Tb6Zr3Cr4C (P63/mmc)

The starting structure is that of Zr9Re4B (P63/mmc), with the Zr on one of its sites replaced by Tb, Re replaced by Cr, and B replaced by C.

VASP relaxed the atoms and the lattice in PBE, with PBE PAW potentials (C, Cr_pv, Zr_sv, Tb_3), a 520 eV cutoff, Gaussian smearing of 0.1 eV and 4×4×3 k-points along the computed cell's own vectors. The spins are collinear and spin–orbit coupling is left out, so no moment has an orbital part. An atom's moment is the part within a sphere round it, so the atoms' moments needn't add up to the cell's. In a test, such moments on V to Ni lay typically 0.2 to 0.4 μB from measured ordered moments. In a test, a search of spin orders like the one below ended with antiparallel spins for three in four known antiferromagnets, and with parallel ones for seven in eight ferromagnets.

Computing times, on virtual CPUs of a shared server
Method | k-points | Work | Runs | Total CPU time
PBE (VASP) | 4×4×3 | 1 cell of 28 atoms, relaxed | 6 | 9.9 h
A total includes any relaxation, mostly from another method's geometry, and further runs for band edges, spin states, other properties or references, whose cells and meshes can differ.

The 4f electrons of Tb are frozen in the core, as in Tb³⁺, so no computed moment includes theirs. By Hund's rules the free ion has 9 μB, from spin and orbit together, and a crystal's field can lower that. The PBE formation energy is against the pure elements, each relaxed by the same method, and has no fitted corrections. In a test on known compounds, such values lay typically 0.05 eV per atom from measured enthalpies, and over 0.18 in one case of ten.

Net spin moment of the 28-atom cell, without the 4f electrons of Tb: PBE gives 11.00 μB
Formation energy: PBE gives 0.208 eV/atom
Volume: PBE gives 22.28 Å³ per atom

In PBE the state given has antiparallel spins that don't cancel, and no gap or one of under 0.1 eV. Its spins started with sizes of 3 μB on Cr. The crystal was first relaxed from a start with parallel spins, and two other patterns of signs were then tried at that geometry. The first state is the one given. The nearest other had antiparallel spins that don't cancel, with a net moment of 13.83 μB for this cell, and lay 312 meV per atom of Cr above it. An order that wasn't tried may lie lower. The relaxation kept the symmetry of the atoms and their starting spins. Any distortions of under 0.02 Å were then averaged out.

As the formation energy is positive, the crystal is unstable against its elements in this method.

The crystal is hexagonal (P63/mmc). Its 28-atom cell in POSCAR format:
Tb6Zr3Cr4C
1.0
9.0048 0 0
-4.5024 7.7984 0
0 0 8.8837
C Cr Zr Tb
2 8 6 12
Direct
0.6667 0.3333 0.75
0.3333 0.6667 0.25
0.1099 0.2198 0.75
0.7802 0.8901 0.75
0.1099 0.8901 0.75
0.8901 0.7802 0.25
0.2198 0.1099 0.25
0.8901 0.1099 0.25
0 0 0
0 0 0.5
0.448 0.8961 0.75
0.1039 0.552 0.75
0.448 0.552 0.75
0.552 0.1039 0.25
0.8961 0.448 0.25
0.552 0.448 0.25
0.7933 0.5865 0.936
0.4135 0.2067 0.936
0.7933 0.2067 0.936
0.2067 0.4135 0.064
0.5865 0.7933 0.064
0.2067 0.7933 0.064
0.2067 0.4135 0.436
0.5865 0.7933 0.436
0.2067 0.7933 0.436
0.7933 0.5865 0.564
0.4135 0.2067 0.564
0.7933 0.2067 0.564

Spin moments in μB, without the 4f electrons of Tb, in the same order of atoms:
PBE: 0.00 0.00 3.10 3.10 3.10 3.10 3.10 3.10 −3.05 −3.05 −0.31 −0.31 −0.31 −0.31 −0.31 −0.31 −0.04 −0.04 −0.04 −0.04 −0.04 −0.04 −0.04 −0.04 −0.04 −0.04 −0.04 −0.04